Relaxed structures: Sr2CuO2Br2

In Sr2CuO2Br2, every Cu atom was replaced by Fe or Co. Each began in the structure of Sr2CuO2Br2, and the atoms and the lattice relaxed within its symmetry.

Sr2CoO2Br2 (I4/mmm), spin-polarized, relaxed in PBE+D3(BJ) (VASP):
{"group": "I4/mmm", "cell": {"a": 4.037, "c": 16.501}, "sites": [["Br", "4e", 0, 0, 0.178], ["Co", "2a", 0, 0, 0], ["O", "4c", 0, 0.5, 0], ["Sr", "4e", 0, 0, 0.4011]]}
